Tetragonal Zr3TiCu2Au6 from first principles

Zr3TiCu2Au6 was derived from Zr2PdAu3 (P4mm) by replacing Pd by Cu, then replacing 25% of the Zr by Ti in an ordered pattern.

Method
r2SCAN: meta-GGA DFT (VASP), gave the structure
PBEsol: plane-wave DFT (VASP), relaxed for itself
PET-OMat-S: machine-learned potential, relaxed for itself

Computing times, on virtual CPUs of a shared AMD EPYC server
Method | k-points | One run
r2SCAN (VASP) | 6×6×6 | not given
r2SCAN (GPAW) | 6×6×6 | 51 min on 8 CPUs
PBEsol (VASP) | 6×6×6 | not given
PET-OMat-S | n/a | under 1 s on 1 CPU
PBEsol+DMFT (w2dynamics) | 8×8×8 | not given
One run is the wall time to compute the 12-atom cell from scratch, at fixed geometry with those k-points, plus any analysis of its bands, orbitals and charges, which differs between methods. DMFT's k-points and times are for primitive cells, which can have fewer atoms, and one run covers its bands and all the iterations of its loop.

r2SCAN tends to overstate a metal's moments. The spins were started parallel, and another order may lie lower.

Structure
data_Zr3TiCu2Au6
_symmetry_space_group_name_H-M 'I4mm'
_symmetry_Int_Tables_number 107
_cell_length_a 4.928
_cell_length_b 4.928
_cell_length_c 17.349
_cell_angle_alpha 90
_cell_angle_beta 90
_cell_angle_gamma 90
loop_
_atom_site_label
_atom_site_fract_x
_atom_site_fract_y
_atom_site_fract_z
Ti1 0 0 0.9991
Zr1 0 0 0.5001
Zr2 0 0.5 0.2454
Cu1 0 0 0.1583
Cu2 0 0 0.6625
Au1 0 0 0.3278
Au2 0 0 0.8302
Au3 0 0.5 0.0863
Au4 0 0.5 0.4168

Properties
Method | Formation energy (eV/atom) | Spin moment per atom (μB) | Volume per atom (Å³) | Bulk modulus (GPa)
r2SCAN | −0.488 | 0.13 | 17.55 | n/a
PBEsol | −0.476 | 0.06 | 17.06 | n/a
PET-OMat-S | −0.465 | n/a | 17.80 | 138

It has no band gap in r2SCAN, and the states at the Fermi level are mainly Zr d and Ti d. The force field EAM has no result, as it relaxes the crystal to another structure. Dynamical mean-field theory (PBEsol+DMFT in w2dynamics; U = 3.7 eV and J = 0.57 eV on Ti d) describes the paramagnet at 600 K. Such results depend on U and J. The paramagnet is a metal whose quasiparticles are damped, so its mass enhancement is rough. It has a mass enhancement of 1.4 and unscreened d moments of up to 0.7 μB.

Stability
At 0 K, PET-OMat-S finds no imaginary vibration in a supercell of 48 atoms. Its r2SCAN energy of mixing from Zr2CuAu3 and Ti2CuAu3 in the P4mm structure is −4 meV/atom.